Relaxed structures: Sr3CrN3

Hydrostatic pressure was applied to Sr3CrN3. The atoms and the lattice relaxed at each pressure.

Sr3CrN3 (P63/m), at 2.5 GPa, relaxed in PBE (VASP):
{"group": "P6_3/m", "cell": {"a": 7.679, "c": 5.216}, "sites": [["Cr", "2c", "1/3", "2/3", 0.25], ["N", "6h", 0.1188, 0.4336, 0.25], ["Sr", "6h", 0.0878, 0.3566, 0.75]]}

Sr3CrN3 (P63/m), at 5 GPa, relaxed in PBE (VASP):
{"group": "P6_3/m", "cell": {"a": 7.581, "c": 5.171}, "sites": [["Cr", "2c", "1/3", "2/3", 0.25], ["N", "6h", 0.1164, 0.4312, 0.25], ["Sr", "6h", 0.0898, 0.3557, 0.75]]}

Sr3CrN3 (P63/m), at 10 GPa, relaxed in PBE (VASP):
{"group": "P6_3/m", "cell": {"a": 7.439, "c": 5.085}, "sites": [["Cr", "2c", "1/3", "2/3", 0.25], ["N", "6h", 0.1128, 0.4283, 0.25], ["Sr", "6h", 0.0915, 0.3544, 0.75]]}
